Relaxed structures: PdTe

The outermost plane of Pd on both faces of a (11-20) film of PdTe was replaced by Ca, Ni or Pt. The film has 20 atoms in its cell. They relaxed, at the in-plane lattice that an earlier step gave it.

A (11-20) film of PdTe, about 10 Å thick, relaxed in PBE (Quantum ESPRESSO):
20
Lattice="5.7316 0 0 0 7.2983 0 0 0 21.4273" pbc="T T F"
Te 4.299 1.378 6.487
Te 1.433 5.92 6.487
Pd 0 3.649 6.744
Pd 2.866 3.649 6.744
Pd 0 0 8.524
Pd 2.866 0 8.524
Te 1.433 2.352 8.643
Te 4.299 4.946 8.643
Te 4.299 1.221 10.714
Pd 0 3.649 10.714
Pd 2.866 3.649 10.714
Te 1.433 6.077 10.714
Te 1.433 2.352 12.785
Te 4.299 4.946 12.785
Pd 0 0 12.904
Pd 2.866 0 12.904
Pd 0 3.649 14.683
Pd 2.866 3.649 14.683
Te 4.299 1.378 14.94
Te 1.433 5.92 14.94

A (11-20) film of PdTe, about 10 Å thick, with Ca for the outermost Pd, relaxed in PBE (Quantum ESPRESSO):
20
Lattice="5.7316 0 0 0 7.2983 0 0 0 21.3743" pbc="T T F"
Te 4.299 1.067 6.059
Te 1.433 6.231 6.059
Ca 0 3.649 6.481
Ca 2.866 3.649 6.481
Pd 0 0 8.407
Pd 2.866 0 8.407
Te 1.433 2.301 8.751
Te 4.299 4.997 8.751
Te 4.299 1.074 10.687
Pd 0 3.649 10.687
Pd 2.866 3.649 10.687
Te 1.433 6.224 10.687
Te 1.433 2.301 12.623
Te 4.299 4.997 12.623
Pd 0 0 12.967
Pd 2.866 0 12.967
Ca 0 3.649 14.893
Ca 2.866 3.649 14.893
Te 4.299 1.067 15.315
Te 1.433 6.231 15.315

A (11-20) film of PdTe, about 10 Å thick, with Ni for the outermost Pd, relaxed in PBE (Quantum ESPRESSO):
20
Lattice="5.7316 0 0 0 7.2983 0 0 0 21.3743" pbc="T T F"
Te 4.299 1.596 6.534
Te 1.433 5.702 6.534
Ni 0 3.649 7
Ni 2.866 3.649 7
Pd 0 0 8.452
Pd 2.866 0 8.452
Te 1.433 2.348 8.621
Te 4.299 4.95 8.621
Te 4.299 1.212 10.687
Pd 0 3.649 10.687
Pd 2.866 3.649 10.687
Te 1.433 6.086 10.687
Te 1.433 2.348 12.753
Te 4.299 4.95 12.753
Pd 0 0 12.922
Pd 2.866 0 12.922
Ni 0 3.649 14.375
Ni 2.866 3.649 14.375
Te 4.299 1.596 14.84
Te 1.433 5.702 14.84

A (11-20) film of PdTe, about 10 Å thick, with Pt for the outermost Pd, relaxed in PBE (Quantum ESPRESSO):
20
Lattice="5.7316 0 0 0 7.2983 0 0 0 21.3743" pbc="T T F"
Te 4.299 1.409 6.39
Te 1.433 5.89 6.39
Pt 0 3.649 6.719
Pt 2.866 3.649 6.719
Pd 0 0 8.44
Pd 2.866 0 8.44
Te 1.433 2.348 8.623
Te 4.299 4.951 8.623
Te 4.299 1.231 10.687
Pd 0 3.649 10.687
Pd 2.866 3.649 10.687
Te 1.433 6.067 10.687
Te 1.433 2.348 12.751
Te 4.299 4.951 12.751
Pd 0 0 12.935
Pd 2.866 0 12.935
Pt 0 3.649 14.655
Pt 2.866 3.649 14.655
Te 4.299 1.409 14.984
Te 1.433 5.89 14.984
